Crystal record: Sc2Pd3In2 (R-3m)

This crystal was modelled from Sc2Rh3In2 (R-3m) by replacing Rh by Pd.

Method
r2SCAN: meta-GGA DFT, gave the structure
HSE06: hybrid DFT, relaxed for itself
PBEsol: plane-wave DFT, relaxed for itself

Computing times, on virtual CPUs of a shared AMD EPYC server
Method | k-points | One run
r2SCAN | 9×9×9 | 80 s on 1 CPU
PBEsol | 9×9×9 | 54 s on 1 CPU
r2SCAN+SOC | 9×9×9 | 96 s on 2 CPUs
HSE06 | 7×7×7 | 40 s on 8 CPUs
HSE12s | 7×7×7 | 47 s on 8 CPUs
PBEsol+DMFT (w2dynamics) | 8×8×8 | not given
One run is the wall time to compute the 7-atom cell from scratch, at fixed geometry with those k-points, plus any analysis of its bands, orbitals and charges, which differs between methods. DMFT's k-points and times are for primitive cells, which can have fewer atoms, and one run covers its bands and all the iterations of its loop.

The resistivity is only the part that phonons cause in a perfect, ordered crystal, by the Boltzmann equation with harmonic phonons and no thermal expansion. In tests, half of 74 compounds measured 1.1 to 2 times r2SCAN's value, or 1.2 to 2.1 times PBEsol's, in part from their defects. A quarter measured more, carbides often several times as much, and a few about a third less than was computed. The mean over directions is the inverse of the mean conductivity, and is near a polycrystal's value. HSE06 tends to make a metal's bands too wide and its moments too large, so a GGA is often nearer to measurement.

Structure
data_Sc2Pd3In2
_symmetry_space_group_name_H-M 'R-3m'
_symmetry_Int_Tables_number 166
_cell_length_a 4.662
_cell_length_b 4.662
_cell_length_c 21.391
_cell_angle_alpha 90
_cell_angle_beta 90
_cell_angle_gamma 120
loop_
_atom_site_label
_atom_site_fract_x
_atom_site_fract_y
_atom_site_fract_z
Sc1 0 0 0.3832
Pd1 0 0 0
Pd2 0 0 0.2559
In1 0 0 0.129

Properties
Method | Formation energy (eV/atom) | Volume per atom (Å³) | Resistivity from phonons at 300 K (mean over directions), in μΩ cm | Bulk modulus (GPa)
r2SCAN | −0.801 | 19.18 | 24.8 | n/a
HSE06 | −0.914 | 19.21 | n/a | n/a
PBEsol | −0.751 | 18.74 | 25.6 | 109

It has no band gap in r2SCAN. It has none in HSE06 or HSE12s either. Dynamical mean-field theory (PBEsol+DMFT in w2dynamics; U = 5.1 eV and J = 0.7 eV on Pd d) describes the paramagnet at 600 K. Such results depend on U and J. The paramagnet is a Fermi liquid. It has a mass enhancement of 1.0 and no large unscreened d moment.

Stability
At 0 K, r2SCAN finds no imaginary vibration in a supercell of 448 atoms.